Relaxed structures: Mo3AsP2

The As and P atoms of Mo3AsP2 were arranged in different patterns on the sites that they share. All patterns used one cell of 12 atoms with 6 of these sites, and the atoms and the lattice relaxed.

Mo3AsP2 (R32), R32 order with 67% unlike pairs, relaxed in r2SCAN (VASP):
{"group": "R32", "cell": {"a": 5.675, "c": 9.685}, "sites": [["As", "3a", 0, 0, 0], ["Mo", "9e", 0, 0.6759, 0.5], ["P", "6c", 0, 0, 0.3308]]}

Mo3AsP2 (R32), R32 order with 67% unlike pairs, relaxed in PBEsol (GPAW):
{"group": "R32", "cell": {"a": 5.626, "c": 9.666}, "sites": [["As", "3a", 0, 0, 0], ["Mo", "9e", 0, 0.6761, 0.5], ["P", "6c", 0, 0, 0.3304]]}

Mo3AsP2 (R32), R32 order with 58% unlike pairs, relaxed in r2SCAN (VASP):
{"group": "R32", "cell": {"a": 5.678, "c": 19.342}, "sites": [["As", "6c", 0, 0, 0.0814], ["Mo", "9d", 0, 0.3535, 0], ["Mo", "9e", 0, 0.3258, 0.5], ["P", "6c", 0, 0, 0.2482], ["P", "6c", 0, 0, 0.4168]]}

Mo3AsP2 (R32), R32 order with 58% unlike pairs, relaxed in PBEsol (GPAW):
{"group": "R32", "cell": {"a": 5.629, "c": 19.305}, "sites": [["As", "6c", 0, 0, 0.0811], ["Mo", "9d", 0, 0.3538, 0], ["Mo", "9e", 0, 0.3261, 0.5], ["P", "6c", 0, 0, 0.2481], ["P", "6c", 0, 0, 0.4169]]}

Mo3AsP2 (R32), R32 order with 42% unlike pairs, relaxed in r2SCAN (VASP):
{"group": "R32", "cell": {"a": 5.667, "c": 19.406}, "sites": [["As", "6c", 0, 0, 0.1666], ["Mo", "18f", 0.0002, 0.3255, 0.5857], ["P", "3a", 0, 0, 0], ["P", "3b", 0, 0, 0.5], ["P", "6c", 0, 0, 0.332]]}

Mo3AsP2 (R32), R32 order with 42% unlike pairs, relaxed in PBEsol (GPAW):
{"group": "R32", "cell": {"a": 5.617, "c": 19.372}, "sites": [["As", "6c", 0, 0, 0.3334], ["Mo", "18f", 0.0004, 0.3256, 0.0858], ["P", "3a", 0, 0, 0], ["P", "3b", 0, 0, 0.5], ["P", "6c", 0, 0, 0.1681]]}
